Relaxed structures: MoCoNiCu

In MoCoNiCu, every Ni atom was replaced by Rh or Ag. Each began in the structure of MoCoNiCu, and the atoms and the lattice relaxed within its symmetry.

MoCoNiCu (I-4m2), relaxed in PBEsol:
{"group": "I-4m2", "cell": {"a": 3.542, "c": 7.407}, "sites": [["Co", "2b", 0, 0, 0.5], ["Cu", "2a", 0, 0, 0], ["Mo", "2d", 0, 0.5, 0.75], ["Ni", "2c", 0, 0.5, 0.25]]}

MoCoAgCu (I-4m2), held on the lattice of MoCoNiCu, spin-polarized, relaxed in PBEsol:
{"group": "I-4m2", "cell": {"a": 3.542, "c": 7.407}, "sites": [["Ag", "2c", 0, 0.5, 0.25], ["Co", "2b", 0, 0, 0.5], ["Cu", "2a", 0, 0, 0], ["Mo", "2d", 0, 0.5, 0.75]]}
